Relaxed structures: BaAl2HfO6

In BaAl2HfO6, every Ba atom was replaced by Mg, Ca or Pb. Each began in the structure of BaAl2HfO6, and the atoms and the lattice relaxed within its symmetry.

BaAl2HfO6 (P4/mmm), unstable to distortion according to a learned potential, relaxed in LAK (VASP):
{"group": "P4/mmm", "cell": {"a": 3.761, "c": 7.493}, "sites": [["Al", "2g", 0, 0, 0.2399], ["Ba", "1d", 0.5, 0.5, 0.5], ["Hf", "1c", 0.5, 0.5, 0], ["O", "1a", 0, 0, 0], ["O", "1b", 0, 0, 0.5], ["O", "4i", 0, 0.5, 0.2101]]}

MgAl2HfO6 (P4/mmm), unstable to distortion according to a learned potential, relaxed in LAK (VASP):
{"group": "P4/mmm", "cell": {"a": 3.608, "c": 7.331}, "sites": [["Al", "2g", 0, 0, 0.2508], ["Hf", "1c", 0.5, 0.5, 0], ["Mg", "1d", 0.5, 0.5, 0.5], ["O", "1a", 0, 0, 0], ["O", "1b", 0, 0, 0.5], ["O", "4i", 0, 0.5, 0.2231]]}

CaAl2HfO6 (P4/mmm), unstable to distortion according to a learned potential, relaxed in LAK (VASP):
{"group": "P4/mmm", "cell": {"a": 3.649, "c": 7.338}, "sites": [["Al", "2g", 0, 0, 0.2487], ["Ca", "1d", 0.5, 0.5, 0.5], ["Hf", "1c", 0.5, 0.5, 0], ["O", "1a", 0, 0, 0], ["O", "1b", 0, 0, 0.5], ["O", "4i", 0, 0.5, 0.2208]]}

PbAl2HfO6 (P4/mmm), unstable to distortion according to a learned potential, relaxed in LAK (VASP):
{"group": "P4/mmm", "cell": {"a": 3.707, "c": 7.467}, "sites": [["Al", "2g", 0, 0, 0.2429], ["Hf", "1c", 0.5, 0.5, 0], ["O", "1a", 0, 0, 0], ["O", "1b", 0, 0, 0.5], ["O", "4i", 0, 0.5, 0.2132], ["Pb", "1d", 0.5, 0.5, 0.5]]}

PbAl2HfO6 (P4/mmm), held on the lattice of BaAl2HfO6, relaxed in PBEsol (VASP):
{"group": "P4/mmm", "cell": {"a": 3.727, "c": 7.428}, "sites": [["Al", "2g", 0, 0, 0.2433], ["Hf", "1c", 0.5, 0.5, 0], ["O", "1a", 0, 0, 0], ["O", "1b", 0, 0, 0.5], ["O", "4i", 0, 0.5, 0.2119], ["Pb", "1d", 0.5, 0.5, 0.5]]}

PbAl2HfO6 (P4/mmm), held on the lattice of BaAl2HfO6, relaxed in LAK (VASP):
{"group": "P4/mmm", "cell": {"a": 3.761, "c": 7.494}, "sites": [["Al", "2g", 0, 0, 0.2419], ["Hf", "1c", 0.5, 0.5, 0], ["O", "1a", 0, 0, 0], ["O", "1b", 0, 0, 0.5], ["O", "4i", 0, 0.5, 0.2123], ["Pb", "1d", 0.5, 0.5, 0.5]]}
